Relaxed structures: ScAl2

In ScAl2, a fraction x of the Al atoms was replaced by Ga. Every composition used one cell of 6 atoms with 4 of these sites, and the atoms and the lattice relaxed.

ScGa2 (Fd-3m), relaxed in PBEsol:
{"group": "Fd-3m", "origin": 2, "cell": {"a": 7.405}, "sites": [["Ga", "16d", 0, 0, 0.5], ["Sc", "8a", 0.125, 0.125, 0.125]]}
